Relaxed structures: MgGeN2

In MgGeN2, every N atom was replaced by O, P or As. Each began in the structure of MgGeN2, and the atoms and the lattice relaxed within its symmetry.

MgGeO2 (R-3m), unstable to distortion according to a learned potential, relaxed in r2SCAN (VASP):
{"group": "R-3m", "cell": {"a": 3.123, "c": 16.027}, "sites": [["Ge", "3a", 0, 0, 0], ["Mg", "3b", 0, 0, 0.5], ["O", "6c", 0, 0, 0.2375]]}

MgGeP2 (R-3m), relaxed in r2SCAN (VASP):
{"group": "R-3m", "cell": {"a": 3.594, "c": 18.962}, "sites": [["Ge", "3a", 0, 0, 0], ["Mg", "3b", 0, 0, 0.5], ["P", "6c", 0, 0, 0.258]]}

MgGeP2 (R-3m), relaxed in PBEsol (Quantum ESPRESSO):
{"group": "R-3m", "cell": {"a": 3.567, "c": 19.064}, "sites": [["Ge", "3a", 0, 0, 0], ["Mg", "3b", 0, 0, 0.5], ["P", "6c", 0, 0, 0.2579]]}

MgGeAs2 (R-3m), relaxed in r2SCAN (VASP):
{"group": "R-3m", "cell": {"a": 3.733, "c": 19.787}, "sites": [["As", "6c", 0, 0, 0.2563], ["Ge", "3a", 0, 0, 0], ["Mg", "3b", 0, 0, 0.5]]}

MgGeAs2 (R-3m), relaxed in PBEsol (Quantum ESPRESSO):
{"group": "R-3m", "cell": {"a": 3.692, "c": 20.073}, "sites": [["As", "6c", 0, 0, 0.2563], ["Ge", "3a", 0, 0, 0], ["Mg", "3b", 0, 0, 0.5]]}

MgGeO2 (R-3m), held on the lattice of MgGeN2, relaxed in r2SCAN (VASP):
{"group": "R-3m", "cell": {"a": 2.96, "c": 14.864}, "sites": [["Ge", "3a", 0, 0, 0], ["Mg", "3b", 0, 0, 0.5], ["O", "6c", 0, 0, 0.2363]]}

MgGeO2 (R-3m), held on the lattice of MgGeN2, relaxed in PBEsol (Quantum ESPRESSO):
{"group": "R-3m", "cell": {"a": 2.965, "c": 14.926}, "sites": [["Ge", "3a", 0, 0, 0], ["Mg", "3b", 0, 0, 0.5], ["O", "6c", 0, 0, 0.2367]]}
